Crystal record: AgZnSn (F-43m)

The starting structure is a calculated one from the Alexandria database (agm002246352).

How was it computed?
Our DFT code relaxed the cell in r2SCAN, with our DFT code's soft PAW datasets, plane waves to 500 eV, Gaussian smearing of 0.1 eV. A copy was also relaxed with the hybrid HSE06 (our DFT code).

Computing times, on virtual CPUs of a shared AMD EPYC server
Method | k-points | One run
r2SCAN (our DFT code) | 11×11×11 | 27 s on 1 CPU
TPSS (VASP) | 11×11×11 | not given
SCAN+rVV10 (VASP) | 11×11×11 | not given
HSE06 (our DFT code) | 9×9×9 | 38 s on 4 CPUs
One run is the wall time to compute the 3-atom cell from scratch, at fixed geometry with those k-points, plus any analysis of its bands, orbitals and charges, which differs between methods.

The plasma energy is the unscreened one, from the bands' slopes on the Fermi surface, which was sampled on a fine grid of its own, and not on the k-mesh. It is not the plasmon's energy, which is shifted by transitions between bands. Among metals that have been measured, Drude fits to optical data mostly come within 10% of such values for simple and noble metals. They are up to about 40% lower for transition metals and their compounds, and lower still for strongly correlated ones. The product ρλ of resistivity and mean free path follows from the Fermi surface alone, which was sampled on a fine grid of its own, and not on the k-mesh. It assumes one mean free path λ for all electrons, and gives neither ρ nor λ by itself. The smaller it is, the less resistivity a thin film's or wire's surfaces add. As a guide to real films it is rough: among metals that have been measured, fits to resistivity against thickness match it for some, and are larger for most, at times tenfold. HSE06 tends to make a metal's bands too wide and its moments too large, so a GGA is often nearer to measurement.

Where are the atoms?
The crystal is cubic (F-43m). Its primitive cell in JSON:
{"lattice_angstrom": [[0.0, 3.1721, 3.1721], [3.1721, 0.0, 3.1721], [3.1721, 3.1721, 0.0]], "species": ["Zn", "Ag", "Sn"], "fractional": [[0.75, 0.75, 0.75], [0.0, 0.0, 0.0], [0.25, 0.25, 0.25]]}

What does the calculation predict?
Property | Method and value
Formation energy (eV/atom) | r2SCAN gives 0.113, HSE06 gives 0.088
Volume per atom (Å³) | r2SCAN gives 21.28, HSE06 gives 21.79
Drude plasma energy (mean over directions), in eV | r2SCAN gives 7.85
Resistivity times mean free path, ρλ (mean over directions), in 10⁻¹⁶ Ω m² | r2SCAN gives 10.03

It has no band gap in r2SCAN. It has none in HSE06 either.

What is known of its stability?
At 0 K, PBEsol in our DFT code finds an imaginary vibration in a supercell of 192 atoms, which may only come from too few k-points, though local-orbital PBEsol in the program SIESTA finds no imaginary vibration at the zone centre. In r2SCAN it is unstable against its elements.